Relaxed structures: YHfIr2

In YHfIr2, every Ir atom was replaced by Ni or Pt. Each began in the structure of YHfIr2, and the atoms and the lattice relaxed within its symmetry.

YHfIr2 (P4/mmm), relaxed in r2SCAN (VASP):
{"group": "P4/mmm", "cell": {"a": 3.207, "c": 7.252}, "sites": [["Hf", "1b", 0, 0, 0.5], ["Ir", "2h", 0.5, 0.5, 0.279], ["Y", "1a", 0, 0, 0]]}

YHfIr2 (P4/mmm), relaxed in SOGGA (VASP):
{"group": "P4/mmm", "cell": {"a": 3.168, "c": 7.188}, "sites": [["Hf", "1b", 0, 0, 0.5], ["Ir", "2h", 0.5, 0.5, 0.2767], ["Y", "1a", 0, 0, 0]]}

YHfIr2 (P4/mmm), relaxed in rev-vdW-DF2 (VASP):
{"group": "P4/mmm", "cell": {"a": 3.234, "c": 7.112}, "sites": [["Hf", "1b", 0, 0, 0.5], ["Ir", "2h", 0.5, 0.5, 0.2766], ["Y", "1a", 0, 0, 0]]}

YHfIr2 (P4/mmm), relaxed in LDA (SIESTA):
{"group": "P4/mmm", "cell": {"a": 3.168, "c": 7.084}, "sites": [["Hf", "1b", 0, 0, 0.5], ["Ir", "2h", 0.5, 0.5, 0.2772], ["Y", "1a", 0, 0, 0]]}

YHfNi2 (P4/mmm), relaxed in PBEsol (GPAW):
{"group": "P4/mmm", "cell": {"a": 3.203, "c": 6.663}, "sites": [["Hf", "1b", 0, 0, 0.5], ["Ni", "2h", 0.5, 0.5, 0.2919], ["Y", "1a", 0, 0, 0]]}

YHfNi2 (P4/mmm), relaxed in SOGGA (VASP):
{"group": "P4/mmm", "cell": {"a": 3.189, "c": 6.65}, "sites": [["Hf", "1b", 0, 0, 0.5], ["Ni", "2h", 0.5, 0.5, 0.2929], ["Y", "1a", 0, 0, 0]]}

YHfNi2 (P4/mmm), relaxed in rev-vdW-DF2 (VASP):
{"group": "P4/mmm", "cell": {"a": 3.218, "c": 6.701}, "sites": [["Hf", "1b", 0, 0, 0.5], ["Ni", "2h", 0.5, 0.5, 0.2919], ["Y", "1a", 0, 0, 0]]}

YHfNi2 (P4/mmm), relaxed in LDA (SIESTA):
{"group": "P4/mmm", "cell": {"a": 3.151, "c": 6.597}, "sites": [["Hf", "1b", 0, 0, 0.5], ["Ni", "2h", 0.5, 0.5, 0.2935], ["Y", "1a", 0, 0, 0]]}

YHfPt2 (P4/mmm), relaxed in PBEsol (GPAW):
{"group": "P4/mmm", "cell": {"a": 3.318, "c": 7.042}, "sites": [["Hf", "1b", 0, 0, 0.5], ["Pt", "2h", 0.5, 0.5, 0.2852], ["Y", "1a", 0, 0, 0]]}

YHfPt2 (P4/mmm), relaxed in SOGGA (VASP):
{"group": "P4/mmm", "cell": {"a": 3.299, "c": 7.033}, "sites": [["Hf", "1b", 0, 0, 0.5], ["Pt", "2h", 0.5, 0.5, 0.2864], ["Y", "1a", 0, 0, 0]]}

YHfPt2 (P4/mmm), relaxed in rev-vdW-DF2 (VASP):
{"group": "P4/mmm", "cell": {"a": 3.333, "c": 7.077}, "sites": [["Hf", "1b", 0, 0, 0.5], ["Pt", "2h", 0.5, 0.5, 0.2852], ["Y", "1a", 0, 0, 0]]}

YHfPt2 (P4/mmm), relaxed in LDA (SIESTA):
{"group": "P4/mmm", "cell": {"a": 3.277, "c": 6.999}, "sites": [["Hf", "1b", 0, 0, 0.5], ["Pt", "2h", 0.5, 0.5, 0.2857], ["Y", "1a", 0, 0, 0]]}

YHfNi2 (P4/mmm), held on the lattice of YHfIr2, relaxed in r2SCAN (VASP):
{"group": "P4/mmm", "cell": {"a": 3.208, "c": 7.251}, "sites": [["Hf", "1b", 0, 0, 0.5], ["Ni", "2h", 0.5, 0.5, 0.3018], ["Y", "1a", 0, 0, 0]]}

YHfNi2 (P4/mmm), held on the lattice of YHfIr2, relaxed in PBEsol (GPAW):
{"group": "P4/mmm", "cell": {"a": 3.193, "c": 7.168}, "sites": [["Hf", "1b", 0, 0, 0.5], ["Ni", "2h", 0.5, 0.5, 0.2981], ["Y", "1a", 0, 0, 0]]}

YHfNi2 (P4/mmm), held on the lattice of YHfIr2, relaxed in SOGGA (VASP):
{"group": "P4/mmm", "cell": {"a": 3.17, "c": 7.183}, "sites": [["Hf", "1b", 0, 0, 0.5], ["Ni", "2h", 0.5, 0.5, 0.2987], ["Y", "1a", 0, 0, 0]]}

YHfNi2 (P4/mmm), held on the lattice of YHfIr2, relaxed in rev-vdW-DF2 (VASP):
{"group": "P4/mmm", "cell": {"a": 3.235, "c": 7.111}, "sites": [["Hf", "1b", 0, 0, 0.5], ["Ni", "2h", 0.5, 0.5, 0.298], ["Y", "1a", 0, 0, 0]]}

YHfNi2 (P4/mmm), held on the lattice of YHfIr2, relaxed in LDA (SIESTA):
{"group": "P4/mmm", "cell": {"a": 3.168, "c": 7.084}, "sites": [["Hf", "1b", 0, 0, 0.5], ["Ni", "2h", 0.5, 0.5, 0.3012], ["Y", "1a", 0, 0, 0]]}
